Computed properties of PbGe4 (Imm2)

PbGe4 was built from SnSi4 (Imm2; itself made from Si by substitution) by replacing Sn by Pb, then replacing Si by Ge.

The geometry is from r2SCAN (VASP, 500 eV cutoff) under symmetry constraints. Values from the machine-learned potential PET-OMAD-S follow a separate relaxation.

Computing times, on virtual CPUs of a shared Intel Xeon server
Method | k-points | One run
r2SCAN (VASP) | 8×8×8 | not given
r2SCAN (GPAW) | 8×8×8 | 24 min on 8 CPUs
v2-sregTM (VASP) | 8×8×8 | not given
PET-OMAD-S | n/a | under 1 s on 1 CPU
One run is the wall time to compute the 10-atom cell from scratch, at fixed geometry with those k-points, plus any analysis of its bands, orbitals and charges, which differs between methods.

The density of states is a broadened average over interpolated bands, and can be 20% or more from the value at the Fermi level itself.

The crystal is orthorhombic (Imm2). Its primitive cell in POSCAR format:
PbGe4
1.0
-4.1739 0 0
0 0 -5.9457
2.0869 -10.5368 -2.9729
Ge Pb
8 2
Direct
0.1905 0.3406 0.3809
0.0914 0.6569 0.1828
0.591 0.8913 0.182
0.5 0.2462 0
0 0.4828 0
0.9086 0.8398 0.8172
0.409 0.0733 0.818
0.8095 0.7216 0.6191
0.6964 0.0524 0.3928
0.3036 0.4452 0.6072

Property | r2SCAN | PET-OMAD-S
Formation energy (eV/atom) | 0.130 | 0.139
Volume per atom (Å³) | 26.15 | 26.06
Bulk modulus (GPa) | n/a | 51
Density of states within 0.4 eV of E_F (states/eV per atom) | 0.08 | n/a

It has no band gap in r2SCAN, and the states at the Fermi level are mainly Ge p and Ge s.

At 0 K, PET-OMAD-S finds no imaginary vibration in a supercell of 80 atoms. In r2SCAN it is unstable against its elements.